Crystal record: Mg2Hg5STe6 (R3m)

This crystal was derived from Mg2Zn5STe6 (R3m; itself made from ZnTe by substitution) by replacing Zn by Hg.

Method
Structure relaxed by r2SCAN in a DFT program. Relaxed separately: PBEsol and the machine-learned potential PET-OMat-S.

Computing times, on virtual CPUs of a shared AMD EPYC server
Method | k-points | One run
r2SCAN | 7×7×7 | 4.1 min on 2 CPUs
PBEsol | 7×7×7 | 2 min on 2 CPUs
r2SCAN (second run) | 7×7×7 | 1.9 min on 2 CPUs
HSE06 | 4×4×4 | 2.2 min on 8 CPUs
PET-OMat-S | n/a | under 1 s on 1 CPU
One run is the wall time to compute the 14-atom cell from scratch, at fixed geometry with those k-points, plus any analysis of its bands, orbitals and charges, which differs between methods.

The formation energy's elemental references include the S8 molecule.

Structure
The crystal is trigonal (R3m). Its primitive cell in extended XYZ format, in Å:
14
Lattice="-4.574 0 0 2.287 -3.9612 0 2.287 1.3204 25.8815" pbc="T T T"
Mg 2.287 -1.32 23.884
Mg 2.287 -1.32 13.254
S 2.287 -1.32 15.686
Hg 0 -2.641 20.146
Hg 0 0 16.308
Hg 0 -2.641 9.511
Hg 0 0 5.662
Hg -2.287 -1.32 1.825
Te 0 -2.641 22.993
Te 0 0 19.149
Te 0 -2.641 12.34
Te 0 0 8.486
Te -2.287 -1.32 4.648
Te 0 -2.641 0.806

Properties
Property | r2SCAN | PBEsol | PET-OMat-S
Formation energy (eV/atom) | −0.446 | −0.345 | −0.361
Volume per atom (Å³) | 33.49 | 32.69 | 34.68
Bulk modulus (GPa) | n/a | n/a | 34
Highest TO phonon at Γ (cm⁻¹) | 356 | 349 | 339

It has no band gap in r2SCAN. The hybrid r2SCANh in a DFT program has no result, as its electronic state failed the program's own checks.

Stability
At 0 K, r2SCAN finds no imaginary vibration at the zone centre.